Relaxed structures: Sn3N4

A uniaxial stress strained Sn3N4 along [11-20]. Positive strain is tensile. The atoms and the rest of the lattice relaxed, so that the only stress is the imposed one.

Sn3N4 (P63/m), -1.5% uniaxial strain along [11-20], relaxed in PBE (VASP):
{"group": "P2_1/m", "cell": {"a": 8.807, "b": 3.476, "c": 8.968, "beta": 119.37}, "sites": [["N", "2e", 0.0167, 0.25, 0.3389], ["N", "2e", 0.3069, 0.25, 0.9822], ["N", "2e", 0.324, 0.75, 0.3107], ["N", "2e", 0.3376, 0.75, 0.671], ["Sn", "2e", 0.1597, 0.75, 0.4154], ["Sn", "2e", 0.2465, 0.75, 0.8416], ["Sn", "2e", 0.4006, 0.25, 0.2448]]}

Sn3N4 (P63/m), -0.75% uniaxial strain along [11-20], relaxed in PBE (VASP):
{"group": "P2_1/m", "cell": {"a": 8.874, "b": 3.474, "c": 8.956, "beta": 119.69}, "sites": [["N", "2e", 0.0169, 0.25, 0.3343], ["N", "2e", 0.31, 0.25, 0.9826], ["N", "2e", 0.3269, 0.75, 0.3116], ["N", "2e", 0.3354, 0.75, 0.6688], ["Sn", "2e", 0.1595, 0.75, 0.4112], ["Sn", "2e", 0.2472, 0.75, 0.8411], ["Sn", "2e", 0.4038, 0.25, 0.2462]]}

Sn3N4 (P63/m), +0.75% uniaxial strain along [11-20], relaxed in PBE (VASP):
{"group": "P2_1/m", "cell": {"a": 8.925, "b": 3.469, "c": 8.927, "beta": 119.39}, "sites": [["N", "2e", 0.0184, 0.75, 0.3322], ["N", "2e", 0.3086, 0.75, 0.9831], ["N", "2e", 0.3317, 0.25, 0.3151], ["N", "2e", 0.3332, 0.25, 0.6685], ["Sn", "2e", 0.1607, 0.25, 0.4102], ["Sn", "2e", 0.2443, 0.25, 0.841], ["Sn", "2e", 0.4079, 0.75, 0.2482]]}

Sn3N4 (P63/m), +1.5% uniaxial strain along [11-20], relaxed in PBE (VASP):
{"group": "P2_1/m", "cell": {"a": 8.905, "b": 3.466, "c": 8.913, "beta": 118.76}, "sites": [["N", "2e", 0.0195, 0.75, 0.3348], ["N", "2e", 0.3045, 0.75, 0.9834], ["N", "2e", 0.3333, 0.25, 0.6704], ["N", "2e", 0.3333, 0.25, 0.3173], ["Sn", "2e", 0.162, 0.25, 0.4133], ["Sn", "2e", 0.2409, 0.25, 0.8414], ["Sn", "2e", 0.4085, 0.75, 0.2484]]}

Sn3N4 (P63/m), +1.5% uniaxial strain along [11-20], other dimensions held, relaxed in PBE (VASP):
{"group": "P2_1/m", "cell": {"a": 8.975, "b": 3.471, "c": 8.975, "beta": 119.26}, "sites": [["N", "2e", 0.0207, 0.75, 0.3329], ["N", "2e", 0.3068, 0.75, 0.9809], ["N", "2e", 0.3325, 0.25, 0.3136], ["N", "2e", 0.3331, 0.25, 0.6685], ["Sn", "2e", 0.1634, 0.25, 0.4102], ["Sn", "2e", 0.2412, 0.25, 0.8385], ["Sn", "2e", 0.408, 0.75, 0.2454]]}
